Trigonal GaAl5N3P3 from first principles

The starting structure is that of AlN (P6_3mc), with 1/2 of the N replaced by P and 1/6 of the Al replaced by Ga in one ordered arrangement.

We optimised the atoms and lattice with plane-wave PBEsol, keeping the symmetry. For comparison we relaxed it with the machine-learned potential MACE-MPA-0 and r2SCAN.

Computing times, on virtual CPUs of a shared Intel Xeon (Granite Rapids) server
Method | k-points | One run
PBEsol | 11×11×2 | 72 s on 1 CPU
r2SCAN | 11×11×2 | 39 s on 1 CPU
MACE-MPA-0 | n/a | under 1 s on 1 CPU
One run is the wall time to compute the 12-atom cell from scratch, at fixed geometry with those k-points, plus any analysis of its bands, orbitals and charges, which differs between methods.

The formation energy's elemental references include orthorhombic P. The hardness isn't simulated, but is estimated as 0.151 times the shear modulus, by Teter's empirical rule. In tests on known covalent crystals, that was typically within 20% of the measured hardness, and at times 50% off. It leaves out the hardening of real samples by alloying, dopants and other defects.

The crystal is trigonal (P3m1). Its primitive cell in POSCAR format:
GaAl5N3P3
1.0
3.4714 0 0
-1.7357 3.0064 0
0 0 17.1481
N Al P Ga
3 5 3 1
Direct
0 0 0.6156
0.6667 0.3333 0.4797
0 0 0.9509
0.6667 0.3333 0.3689
0 0 0.5064
0.6667 0.3333 0.6419
0 0 0.8399
0.6667 0.3333 0.9772
0 0 0.3094
0.6667 0.3333 0.1159
0.6667 0.3333 0.7803
0 0 0.1739

Property | PBEsol | MACE-MPA-0 | r2SCAN
Formation energy (eV/atom) | −0.676 | −0.757 | n/a
Volume per atom (Å³) | 14.91 | 15.17 | 14.96
Bulk modulus (GPa) | 117 | 117 | 122
Vickers hardness estimate (GPa) | 8.7 | 7.9 | 10.3
Shear modulus (GPa) | 58 | 52 | 68
Debye temperature from elasticity (K) | 577 | 551 | 625

It has no band gap in PBEsol.

At 0 K, PBEsol finds no imaginary vibration at the zone centre.